Computed properties of In4BrCl3 (Cm)

In4BrCl3 was derived from InBr (Cmcm) by replacing 75% of the Br by Cl in an ordered pattern.

Our DFT code relaxed the cell in r2SCAN, with our DFT code's soft PAW datasets, plane waves to 500 eV, Gaussian smearing of 0.02 eV. That geometry also served for the hybrid HSE06@PBE (GPAW). A copy was also relaxed with PBE (our DFT code).

Computing times, on virtual CPUs of a shared Intel Xeon (Granite Rapids) server
Method | k-points | One run
r2SCAN (our DFT code) | 4×4×4 | 1.8 min on 1 CPU
r2SCAN (VASP) | 4×4×4 | not given
PBE (our DFT code) | 4×4×4 | 76 s on 1 CPU
revTPSS (VASP) | 4×4×4 | not given
HSE06@PBE (GPAW) | 2×2×2 | not given
One run is the wall time to compute the 8-atom cell from scratch, at fixed geometry with those k-points, plus any analysis of its bands, orbitals and charges, which differs between methods.

The HSE06@PBE k-mesh misses a band edge, which was reached by a step of 0.45 eV along the r2SCAN bands. The formation energy's elemental references include the Br2 molecule. In r2SCAN, the conduction edge lies off the points of symmetry and was only roughly located, which at times puts the electron mass 10% or more off. In r2SCAN, the valence edge lies off the points of symmetry and was only roughly located, which at times puts the hole mass 10% or more off.

The crystal is monoclinic (Cm). Its primitive cell in POSCAR format:
In4BrCl3
1.0
4.3673 -0.0177 4.5242
-4.3673 0.0177 4.5242
2.2076 -6.1752 0
Cl Br In
3 1 4
Direct
0.2312 0.0732 0.6813
0.6768 0.5188 0.6813
0.8058 0.9442 0.319
0.2845 0.4655 0.3095
0.3292 0.939 0.2224
0.811 0.4208 0.2224
0.683 0.067 0.7693
0.1785 0.5715 0.7948

Band gap (eV): r2SCAN gives 1.39, HSE06@PBE gives 1.68, PBE gives 1.36
Formation energy (eV/atom): r2SCAN gives −0.941, PBE gives −0.834
Volume per atom (Å³): r2SCAN gives 30.46, PBE gives 32.12
Harmonic-mean electron mass (m_e): r2SCAN gives 0.293, PBE gives 0.287
Harmonic-mean hole mass (m_e): r2SCAN gives 0.42, PBE gives 0.45
Mean electronic permittivity: PBE gives 5.93

In r2SCAN the gap is indirect; the valence edge is mainly In s and Cl p; the conduction edge is mainly In p.

At 0 K, PBE finds a vibration that is very soft or unstable. Its r2SCAN energy of mixing from InBr and InCl in the Cmcm structure is +4 meV/atom.